Relaxed structures: NaSbO3

In NaSbO3, every Na atom was replaced by K or Tl. Each began in the structure of NaSbO3, and the atoms and the lattice relaxed within its symmetry.

NaSbO3 (R-3), relaxed in PBEsol (VASP):
{"group": "R-3", "cell": {"a": 5.335, "c": 16.021}, "sites": [["Na", "6c", 0, 0, 0.3614], ["O", "18f", 0.0105, 0.389, 0.4292], ["Sb", "6c", 0, 0, 0.1609]]}

KSbO3 (R-3), relaxed in PBEsol (VASP):
{"group": "R-3", "cell": {"a": 5.419, "c": 18.251}, "sites": [["K", "6c", 0, 0, 0.3594], ["O", "18f", 0.0054, 0.6042, 0.4369], ["Sb", "6c", 0, 0, 0.1639]]}
